Relaxed structures: Sn4S5Se3

The amount of Bi in Sn4S5Se3 was varied, by putting it in place of one Sn atom (next to 4 S and 2 Se) in cells of 24 and 12 atoms. In each cell the atoms and the lattice relaxed.

Bi substituting for Sn (next to 4 S and 2 Se) in Sn4S5Se3 (Cm), 12.5% Bi, relaxed in PBEsol (GPAW):
24
Lattice="-2.1672 -3.7752 -6.1686 -2.1672 3.7752 -6.1686 10.5392 -3.7752 -6.1994" pbc="T T T"
S 5.193 -1.863 -14.81
Se 6.214 -3.775 -11.675
Se -0.086 0 -11.607
Se 6.457 0 -11.52
S 3.066 -1.867 -11.418
Sn 8.393 -3.775 -10.104
Sn 5.21 -5.674 -10.033
Sn -1.143 -1.9 -10.018
Sn 5.21 -1.876 -10.033
Sn 2.052 0 -9.966
S 7.36 -1.912 -8.641
S 4.205 0 -8.554
Se 3.973 -3.775 -8.548
S 0.954 -1.8 -8.483
Se -2.294 0 -8.467
S 0.954 1.8 -8.483
Bi 6.296 -3.775 -6.945
Sn -0.053 0 -6.927
S -1.064 -1.805 -5.378
Se 2.193 0 -5.395
S -1.064 1.805 -5.378
S 5.233 -1.908 -5.25
Sn 1.024 -1.875 -3.849
S -0.031 0 -2.42

Bi substituting for Sn (next to 4 S and 2 Se) in Sn4S5Se3 (Cm), 25% Bi, relaxed in PBEsol (GPAW):
12
Lattice="-4.1948 0 6.3075 6.3522 -3.7678 -0.0255 6.3522 3.7678 -0.0255" pbc="T T T"
Se 4.217 0 0.733
Se 10.785 0 0.837
S 7.406 -1.862 0.904
S 7.406 1.862 0.904
Sn 6.376 0 2.343
Sn 3.187 -1.895 2.359
Sn 3.187 1.895 2.359
S 5.327 -1.858 3.793
S 8.511 0 3.794
S 5.327 1.858 3.793
Se 1.956 0 3.858
Bi 4.271 0 5.504
